Trigonal Y4AuZn2Al from first principles

Y4AuZn2Al was built from Y4PdZn2Al (R-3m) by replacing Pd by Au.

We optimised the atoms and lattice with plane-wave r2SCAN, keeping the symmetry. For comparison we relaxed it with PBEsol.

Computing times, on virtual CPUs of a shared AMD EPYC server
Method | k-points | One run
r2SCAN | 9×9×9 | 1.8 min on 1 CPU
PBEsol | 9×9×9 | 59 s on 1 CPU
r2SCAN+D3(BJ) | 9×9×9 | 66 s on 1 CPU
HSE06 | 7×7×7 | 52 s on 8 CPUs
One run is the wall time to compute the 8-atom cell from scratch, at fixed geometry with those k-points, plus any analysis of its bands, orbitals and charges, which differs between methods.

The resistivity is only the part that phonons cause in a perfect, ordered crystal, by the Boltzmann equation with harmonic phonons and no thermal expansion. In tests, half of 74 compounds measured 1.1 to 2 times r2SCAN's value, or 1.2 to 2.1 times PBEsol's, in part from their defects. A quarter measured more, carbides often several times as much, and a few about a third less than was computed. Spin-orbit coupling is left out, and can matter with Au: in tests with Ta, W, Re, Ir and Pt, leaving it out put the resistivity 4 to 36% low. The mean over directions is the inverse of the mean conductivity, and is near a polycrystal's value.

data_Y4AuZn2Al
_symmetry_space_group_name_H-M 'R-3m'
_symmetry_Int_Tables_number 166
_cell_length_a 5.067
_cell_length_b 5.067
_cell_length_c 24.805
_cell_angle_alpha 90
_cell_angle_beta 90
_cell_angle_gamma 120
loop_
_atom_site_label
_atom_site_fract_x
_atom_site_fract_y
_atom_site_fract_z
Al1 0 0 0.5
Zn1 0 0 0.2455
Y1 0 0 0.1228
Y2 0 0 0.3732
Au1 0 0 0

At 0 K, r2SCAN finds no imaginary vibration in a supercell of 64 atoms.

Method | Formation energy (eV/atom) | Volume per atom (Å³) | Resistivity from phonons at 300 K (mean over directions), in μΩ cm | Bulk modulus (GPa)
r2SCAN | −0.558 | 22.98 | 46.1 | n/a
PBEsol | −0.509 | 22.24 | 60.6 | 74

It has no band gap in r2SCAN. It has none in HSE06 either.